BaSrZn2 (P4/mmm)

The starting structure is a calculated one from the Alexandria database (agm003191605).

Method
Structure relaxed by r2SCAN in our DFT code. Relaxed separately: PBEsol (our DFT code).

Computing times, on virtual CPUs of a shared AMD EPYC server
Method | k-points | One run
r2SCAN (our DFT code) | 10×10×5 | 42 s on 1 CPU
PBEsol (our DFT code) | 10×10×5 | 17 s on 1 CPU
rSCAN (GPAW) | 10×10×5 | not given
rMS-RPBEl (VASP) | 10×10×5 | not given
HSE06 (our DFT code) | 8×8×4 | 68 s on 2 CPUs
One run is the wall time to compute the 4-atom cell from scratch, at fixed geometry with those k-points, plus any analysis of its bands, orbitals and charges, which differs between methods.

The plasma energy is the unscreened one, from the bands' slopes on the Fermi surface, which was sampled on a fine grid of its own, and not on the k-mesh. It is not the plasmon's energy, which is shifted by transitions between bands. Among metals that have been measured, Drude fits to optical data mostly come within 10% of such values for simple and noble metals. They are up to about 40% lower for transition metals and their compounds, and lower still for strongly correlated ones. The mean over directions is a root mean square. The resistivity is only the part that phonons cause in a perfect, ordered crystal, by the Boltzmann equation with harmonic phonons and no thermal expansion. In tests, half of 74 compounds measured 1.1 to 2 times r2SCAN's value, or 1.2 to 2.1 times PBEsol's, in part from their defects. A quarter measured more, carbides often several times as much, and a few about a third less than was computed. The mean over directions is the inverse of the mean conductivity, and is near a polycrystal's value.

Structure
The crystal is tetragonal (P4/mmm). Its primitive cell in POSCAR format:
BaSrZn2
1.0
3.9853 0 0
0 3.9853 0
0 0 7.96
Zn Sr Ba
2 1 1
Direct
0.5 0.5 0.2689
0.5 0.5 0.7311
0 0 0.5
0 0 0

Stability
At 0 K, r2SCAN finds no imaginary vibration in a supercell of 72 atoms.

Properties
Formation energy (eV/atom): r2SCAN gives −0.159, PBEsol gives −0.137
Volume per atom (Å³): r2SCAN gives 31.61, PBEsol gives 29.90
Resistivity from phonons at 300 K (mean over directions), in μΩ cm: r2SCAN gives 31.3, PBEsol gives 27.1
Drude plasma energy (mean over directions), in eV: r2SCAN gives 4.36, PBEsol gives 4.35

It has no band gap in r2SCAN. It has none in HSE06 either. Local-orbital LDA in the program SIESTA disagrees on the volume per atom, giving 26.19 Å³.